Computed properties of Zr2Fe2Al (Immm)

The starting structure is a calculated one from the Alexandria database (agm002327660).

How was it computed?
Our DFT code relaxed the cell in r2SCAN, with our DFT code's soft PAW datasets, plane waves to 500 eV, Gaussian smearing of 0.1 eV. A copy was also relaxed with the hybrid HSE06 (our DFT code) and PBEsol (our DFT code).

Computing times, on virtual CPUs of a shared AMD EPYC server
Method | k-points | One run
r2SCAN (our DFT code) | 10×10×10 | 64 s on 1 CPU
r2SCAN (VASP) | 10×10×10 | not given
PBEsol (our DFT code) | 10×10×10 | 47 s on 1 CPU
revTPSS (VASP) | 10×10×10 | not given
v2-sregTM (VASP) | 10×10×10 | not given
HSE06 (our DFT code) | 8×8×8 | 47 s on 4 CPUs
HSE12 (our DFT code) | 8×8×8 | 54 s on 4 CPUs
PBEsol+DMFT (w2dynamics) | 10×10×10 | not given
One run is the wall time to compute the 5-atom cell from scratch, at fixed geometry with those k-points, plus any analysis of its bands, orbitals and charges, which differs between methods. DMFT's k-points and times are for primitive cells, which can have fewer atoms, and one run covers its bands and all the iterations of its loop.

The properties listed below are for a state with no moment on Fe. HSE06 tends to make a metal's bands too wide and its moments too large, so a GGA is often nearer to measurement. The density of states is a broadened average over interpolated bands, and can be 20% or more from the value at the Fermi level itself. The k-mesh alone can make changes of about 3% in the density of states, so its trend here is hardly resolved.

Where are the atoms?
The crystal is orthorhombic, Immm (No. 71), with a = 4.079 Å, b = 5.157 Å, c = 7.658 Å. Its sites are Al 2b (1/2, 0, 0); Fe 4g (0, 0.296, 0); Zr 4i (0, 0, 0.288).

What does the calculation predict?
Formation energy (eV/atom): r2SCAN gives −0.129, HSE06 gives 0.197, PBEsol gives −0.365
Volume per atom (Å³): r2SCAN gives 16.11, HSE06 gives 15.96, PBEsol gives 15.73
Bulk modulus (GPa): HSE06 gives 158, PBEsol gives 156
Density of states at E_F (states/eV per atom): r2SCAN gives 0.64, HSE06 gives 0.45, PBEsol gives 0.75
Shear modulus (GPa): HSE06 gives 55, PBEsol gives 50
Debye temperature from elasticity (K): HSE06 gives 381, PBEsol gives 364

It has no band gap in r2SCAN, and the states at the Fermi level are mainly Fe d and Zr d. It has none in HSE06 or HSE12 either. The machine-learned potential SevenNet-l3i5 disagrees on the shear modulus, giving 30 GPa. Dynamical mean-field theory (PBEsol+DMFT in w2dynamics; U = 6.6 eV and J = 0.82 eV on Fe d) describes the paramagnet at 600 K. Such results depend on U and J. The paramagnet is a Fermi liquid. It has a mass enhancement of 1.3 and no large unscreened d moment.

What is known of its stability?
At 0 K, r2SCAN finds no imaginary vibration at the zone centre.